Orthorhombic TaMo3Se8 from first principles

TaMo3Se8 was modelled from TaW3Se8 (Pmm2; itself made from WSe2 by substitution) by replacing W by Mo.

VASP relaxed the cell in r2SCAN+D3(BJ), with PBE PAW potentials (Se, Mo_sv, Ta_pv), a 450 eV cutoff, Gaussian smearing of 0.1 eV. A copy was also relaxed with rev-vdW-DF2 (VASP).

Computing times, on virtual CPUs of a shared Intel Xeon server
Method | k-points | One run
r2SCAN+D3(BJ) (VASP) | 10×3×6 | not given
r2SCAN+D3(BJ) (GPAW) | 10×3×6 | 3.8 min on 8 CPUs
rev-vdW-DF2 (VASP) | 10×3×6 | not given
r2SCAN+rVV10 (VASP) | 10×3×6 | not given
One run is the wall time to compute the 12-atom cell from scratch, at fixed geometry with those k-points, plus any analysis of its bands, orbitals and charges, which differs between methods.

The density of states is a broadened average over interpolated bands, and can be 20% or more from the value at the Fermi level itself.

The crystal is orthorhombic (Pmm2). Its primitive cell in POSCAR format:
TaMo3Se8
1.0
0 3.3436 0
0 0 12.8857
5.7964 0 0
Se Ta Mo
8 1 3
Direct
0 0.6305 0.3364
0.5 0.1274 0.1662
0 0.3695 0.3364
0.5 0.8726 0.1662
0.5 0.628 0.8306
0 0.1274 0.6662
0.5 0.372 0.8306
0 0.8726 0.6662
0.5 0.5 0.1705
0 0 0.3329
0 0.5 0.665
0.5 0 0.8329

Formation energy (eV/atom): r2SCAN+D3(BJ) gives −0.787, rev-vdW-DF2 gives −0.707
Volume per atom (Å³): r2SCAN+D3(BJ) gives 20.81, rev-vdW-DF2 gives 20.80
Density of states within 0.4 eV of E_F (states/eV per atom): r2SCAN+D3(BJ) gives 0.30, rev-vdW-DF2 gives 0.34

It has no band gap in r2SCAN+D3(BJ), and the states at the Fermi level are mainly Mo d and Ta d.